Crystal record: In3GaTa4O16 (C2)

In3GaTa4O16 was derived from InVO4 (P2/c) by replacing 25% of the In by Ga in an ordered pattern, then replacing V by Ta.

How was it computed?
Structure relaxed by HSE06 in the program VASP. Relaxed separately: r2SCAN (VASP) and the machine-learned potential PET-OMat-S.

Computing times, on virtual CPUs of a shared AMD EPYC server
Method | k-points | One run
HSE06 (VASP) | 2×2×2 | 18 min on 16 CPUs
r2SCAN (VASP) | 4×4×4 | 3.2 min on 12 CPUs
MS2 (VASP) | 4×4×4 | 7.3 min on 6 CPUs
MN15-L (VASP) | 4×4×4 | 20 min on 16 CPUs
HSEsol (VASP) | 2×2×2 | 11 min on 16 CPUs
PET-OMat-S | n/a | under 1 s on 1 CPU
One run is the wall time to compute the 24-atom cell from scratch, at fixed geometry with those k-points, plus any analysis of its bands, orbitals and charges, which differs between methods. Semilocal runs correct the energies, forces and stresses of HSE06 (VASP) for a coarse k-mesh, and a single run's time leaves them out.

The HSE06 k-mesh is coarse, which can put its gap about 0.1 eV off.

What does the calculation predict?
Band gap (eV): HSE06 gives 5.25, r2SCAN gives 4.16
Formation energy (eV/atom): HSE06 gives −2.490, r2SCAN gives −2.658
Volume per atom (Å³): HSE06 gives 11.72, r2SCAN gives 11.78, PET-OMat-S gives 12.14
Bulk modulus (GPa): PET-OMat-S gives 170
Harmonic-mean electron mass (m_e): r2SCAN gives 1.052
Harmonic-mean hole mass (m_e): r2SCAN gives 2.22

In HSE06 the gap is indirect.

What is known of its stability?
At 0 K, PET-OMat-S finds no imaginary vibration at the zone centre.

Where are the atoms?
The crystal is monoclinic, C2 (No. 5), with a = 9.540 Å, b = 11.517 Å, c = 6.936 Å, β = 132.4°. Its sites are O 4c (0.054, 0.0669, 0.349), 4c (0.048, 0.5590, 0.327), 4c (0.187, 0.6812, 0.135), 4c (0.201, 0.1861, 0.162), 4c (0.225, 0.4341, 0.175), 4c (0.235, 0.9251, 0.189), 4c (0.012, 0.8262, 0.314), 4c (0.016, 0.3208, 0.321); Ta 4c (0.254, 0.7891, 0.002), 2b (0, 0.9626, 1/2), 2b (0, 0.4622, 1/2); Ga 2a (0, 0.5375, 0); In 2a (0, 0.0386, 0), 4c (0.257, 0.2112, 0.515).